GdGaAl4 (P6322)

The starting structure is that of SmAl5 (P6322), with Sm replaced by Gd, and the Al on one of its sites replaced by Ga.

VASP relaxed the atoms and the lattice in PBE+U, with PBE PAW potentials (Al, Ga_d, Gd), a 520 eV cutoff, Gaussian smearing of 0.1 eV, U = 6 eV on Gd f and 6×6×2 k-points along the computed cell's own vectors. The spins are collinear and spin–orbit coupling is left out, so no moment has an orbital part. An atom's moment is the part within a sphere round it, so the atoms' moments needn't add up to the cell's. In a test, a search of spin orders like the one below ended with antiparallel spins for three in four known antiferromagnets, and with parallel ones for seven in eight ferromagnets.

Computing times, on virtual CPUs of a shared Intel Xeon server
Method | k-points | Work | Runs | Total CPU time
PBE+U (VASP) | 6×6×2 | 1 cell of 24 atoms, relaxed | 8 | 12 h
A total includes any relaxation, mostly from another method's geometry, and further runs for band edges, spin states, other properties or references, whose cells and meshes can differ.

The PBE+U formation energy is against the pure elements, each relaxed by the same method, and has no fitted corrections. In a test on known compounds, such values lay typically 0.05 eV per atom from measured enthalpies, and over 0.18 in one case of ten. It doesn't show whether the crystal is stable against other compounds.

The crystal is hexagonal (P6322). Its 24-atom cell in extended XYZ format, in Å:
24
Lattice="5.5124 0 0 -2.7562 4.7739 0 0 0 17.3043" pbc="T T T"
Al 2.429 0 0
Al -1.215 2.104 0
Al 1.542 2.67 0
Al 3.083 0 8.652
Al -1.542 2.67 8.652
Al 1.215 2.104 8.652
Al 2.756 3.232 12.978
Al 1.335 0.771 12.978
Al 4.177 0.771 12.978
Al 0 1.542 4.326
Al -1.421 4.003 4.326
Al 1.421 4.003 4.326
Al 0 0 7.118
Al 0 0 10.187
Al 0 0 15.77
Al 0 0 1.534
Ga 2.756 1.591 15.129
Ga 0 3.183 2.175
Ga 0 3.183 6.477
Ga 2.756 1.591 10.828
Gd 2.756 1.591 2.62
Gd 0 3.183 14.685
Gd 0 3.183 11.272
Gd 2.756 1.591 6.033

Spin moments in μB, in the same order of atoms:
PBE+U: 0.00 0.00 0.00 0.00 0.00 0.00 0.00 0.00 0.00 0.00 0.00 0.00 0.00 0.00 0.00 0.00 0.00 0.00 0.00 0.00 6.96 −6.96 6.96 −6.96

Net spin moment of the 24-atom cell: PBE+U gives 0.00 μB
Formation energy: PBE+U gives −0.254 eV/atom
Volume: PBE+U gives 18.97 Å³ per atom

In PBE+U the state given has antiparallel spins that cancel, and no gap or one of under 0.1 eV. Its spins started with sizes of 7 μB on Gd. The crystal was first relaxed from a start with parallel spins, and two other patterns of signs were then tried at that geometry. The lower lay 3 meV per atom of Gd below the first state, so it was relaxed in its turn and is the one given. The first had parallel spins, with a net moment of 28.98 μB for this cell. So small a difference leaves the true order open. The relaxation kept the symmetry of the atoms and their starting spins. Any distortions of under 0.02 Å were then averaged out.